Relaxed structures: Zr2GeO3

In Zr2GeO3, every Ge atom was replaced by Si, Sn or Pb. Each began in the structure of Zr2GeO3, and the atoms and the lattice relaxed within its symmetry.

Zr2GeO3 (P-6m2), unstable to distortion according to a learned potential, relaxed in PBEsol (VASP):
{"group": "P-6m2", "cell": {"a": 3.07, "c": 9.735}, "sites": [["Ge", "1e", "2/3", "1/3", 0], ["O", "1b", 0, 0, 0.5], ["O", "2g", 0, 0, 0.2228], ["Zr", "2i", "2/3", "1/3", 0.3455]]}

Zr2SnO3 (P-6m2), held on the lattice of Zr2GeO3, relaxed in PBEsol (VASP):
{"group": "P-6m2", "cell": {"a": 3.07, "c": 9.735}, "sites": [["O", "1b", 0, 0, 0.5], ["O", "2g", 0, 0, 0.2229], ["Sn", "1e", "2/3", "1/3", 0], ["Zr", "2i", "2/3", "1/3", 0.3477]]}
